Relaxed structures: V2S3

Films of V2S3 with (11-20) faces were cut to different thicknesses. Each has the bulk's composition, and bare surfaces. The in-plane lattice was held at the bulk's, and all atoms relaxed.

The (11-20) surface of V2S3 (R-3c), 5.6 Å film, relaxed in r2SCAN (doubtful: the cells may be in different spin or electronic states, so their differences needn't come from the stated change):
20
Lattice="8.5996 0.0834 0 -1.1433 6.3501 0 0 0 17.6951" pbc="T T F"
S 5.878 3.238 6.29
S 3.323 1.045 6.528
S -0.166 5.347 6.528
V 5.333 1.582 7.675
V 6.423 4.893 7.675
V 1.29 0.953 7.754
V 1.866 5.439 7.754
S 7.585 0.988 7.937
S 4.171 5.487 7.937
S 1.578 3.196 8.054
S 2.15 0.021 9.641
S 4.742 2.312 9.758
S 7.014 4.163 9.758
V 2.438 2.264 9.941
V 0.718 4.128 9.941
V 6.995 1.718 10.02
V 4.761 4.757 10.02
S 0.405 2.172 11.167
S 2.751 4.22 11.167
S 6.45 0.063 11.405

The (11-20) surface of V2S3 (R-3c), 5.6 Å film, relaxed in PBEsol:
20
Lattice="8.503 0.0001 0 -1.1916 6.3085 0 0 0 17.6951" pbc="T T F"
S 5.781 3.154 6.356
S 3.186 1.02 6.654
S -0.126 5.289 6.654
V 5.186 1.53 7.744
V 6.377 4.779 7.744
S 7.415 0.905 7.824
S 4.148 5.403 7.824
V 1.146 0.925 7.865
V 1.914 5.383 7.865
S 1.53 3.154 8.018
S 2.126 0 9.677
V 2.51 2.229 9.83
V 0.55 4.08 9.83
S 4.744 2.249 9.871
S 6.819 4.059 9.871
V 6.972 1.624 9.951
V 4.591 4.684 9.951
S 0.47 2.135 11.041
S 2.59 4.174 11.041
S 6.377 0 11.339

The (11-20) surface of V2S3 (R-3c), 8.4 Å film, spin-polarized, relaxed in r2SCAN (doubtful: the cells may be in different spin or electronic states, so their differences needn't come from the stated change):
30
Lattice="8.5996 0.0834 0 -1.1433 6.3501 0 0 0 20.4828" pbc="T T F"
S 3.359 0.995 6.125
S -0.203 5.396 6.125
S 5.878 3.238 6.183
V 1.204 1.048 7.341
V 5.273 1.386 7.309
V 6.483 5.089 7.309
V 1.952 5.344 7.341
S 7.589 1.073 8.056
S 4.167 5.402 8.056
S 1.578 3.196 8.309
S 2.15 0.021 9.21
S 4.539 2.239 9.273
S 7.217 4.236 9.273
V 6.743 2.077 10.104
V 5.013 4.398 10.104
V 2.443 2.035 10.379
V 0.714 4.356 10.379
S 0.239 2.197 11.21
S 2.917 4.194 11.21
S 6.45 0.063 11.273
S 5.878 3.238 12.173
S 3.289 1.031 12.427
S -0.133 5.36 12.427
V 5.504 1.09 13.142
V 6.252 5.386 13.142
V 0.974 1.344 13.174
V 2.183 5.047 13.174
S 1.578 3.196 14.3
S 7.659 1.037 14.358
S 4.097 5.438 14.358

The (11-20) surface of V2S3 (R-3c), 8.4 Å film, spin-polarized, relaxed in PBEsol:
30
Lattice="8.503 0.0001 0 -1.1916 6.3085 0 0 0 20.4828" pbc="T T F"
S 3.307 0.949 6.41
S -0.247 5.36 6.41
S 5.781 3.154 6.516
V 5.319 1.184 7.489
V 6.244 5.124 7.489
V 1.219 0.98 7.634
V 1.841 5.328 7.634
S 7.556 1.095 8.283
S 1.53 3.154 8.281
S 4.007 5.214 8.283
S 4.501 2.086 9.307
S 7.062 4.222 9.307
S 2.126 0 9.443
V 6.672 2.132 10.21
V 4.891 4.176 10.21
V 2.421 2.132 10.273
V 0.639 4.176 10.273
S 6.377 0 11.039
S 0.249 2.086 11.176
S 2.811 4.222 11.176
S 3.305 1.094 12.2
S 5.781 3.154 12.202
S -0.245 5.214 12.2
V 5.47 0.981 12.848
V 6.093 5.328 12.848
V 1.067 1.184 12.994
V 1.993 5.124 12.994
S 1.53 3.154 13.967
S 7.559 0.949 14.072
S 4.004 5.36 14.072

The (11-20) surface of V2S3 (R-3c), 11.2 Å film, spin-polarized, relaxed in r2SCAN (doubtful: the cells may be in different spin or electronic states, so their differences needn't come from the stated change):
40
Lattice="8.5996 0.0834 0 -1.1433 6.3501 0 0 0 23.2705" pbc="T T F"
S 3.308 1.024 5.939
S 5.878 3.238 5.941
S -0.151 5.367 5.939
V 5.289 1.365 7.063
V 6.467 5.11 7.063
V 1.154 0.992 7.152
V 2.002 5.4 7.152
S 7.593 1.095 7.911
S 4.163 5.38 7.911
S 1.578 3.196 8.047
S 2.15 0.021 9.01
S 4.714 2.127 9.135
S 7.042 4.349 9.135
V 6.922 2.14 10.103
V 2.593 2.168 10.061
V 0.563 4.223 10.061
V 4.834 4.336 10.103
S 0.436 2.021 11.071
S 2.72 4.371 11.071
S 6.45 0.063 11.247
S 5.878 3.238 12.023
S 3.292 1.196 12.2
S -0.135 5.196 12.2
V 1.135 1.048 13.209
V 5.406 1.16 13.167
V 2.022 5.344 13.209
V 6.35 5.315 13.167
S 7.614 1.174 14.135
S 4.142 5.302 14.135
S 1.578 3.196 14.261
S 2.15 0.021 15.223
S 4.735 2.205 15.36
S 7.021 4.27 15.36
V 2.574 2.225 16.118
V 0.582 4.167 16.118
V 7.039 1.935 16.208
V 4.717 4.54 16.208
S 6.45 0.063 17.33
S 0.42 2.192 17.331
S 2.736 4.199 17.331

The (11-20) surface of V2S3 (R-3c), 11.2 Å film, spin-polarized, relaxed in PBEsol (doubtful):
40
Lattice="8.503 0.0001 0 -1.1916 6.3085 0 0 0 23.2705" pbc="T T F"
S 3.289 0.976 6.418
S -0.229 5.333 6.418
S 5.781 3.154 6.597
V 5.299 1.163 7.487
V 6.264 5.146 7.487
V 1.181 0.958 7.617
V 1.879 5.35 7.617
S 7.549 1.06 8.326
S 1.53 3.154 8.255
S 4.014 5.249 8.326
S 4.507 2.128 9.297
S 7.056 4.181 9.297
S 2.126 0 9.414
V 6.676 2.089 10.244
V 4.887 4.219 10.244
V 2.416 2.143 10.258
V 0.644 4.166 10.258
S 6.377 0 11.115
S 0.279 2.03 11.176
S 2.781 4.278 11.176
S 3.377 1.124 12.094
S -0.317 5.185 12.094
S 5.781 3.154 12.155
V 1.239 1.012 13.013
V 5.483 1.065 13.026
V 6.08 5.243 13.026
V 1.821 5.297 13.013
S 1.53 3.154 13.857
S 7.652 1.027 13.974
S 3.911 5.282 13.974
S 4.61 2.095 14.944
S 6.953 4.214 14.944
S 2.126 0 15.016
V 2.475 2.196 15.653
V 0.585 4.113 15.653
V 6.86 1.992 15.783
V 4.703 4.317 15.783
S 6.377 0 16.674
S 0.367 2.178 16.852
S 2.693 4.13 16.852
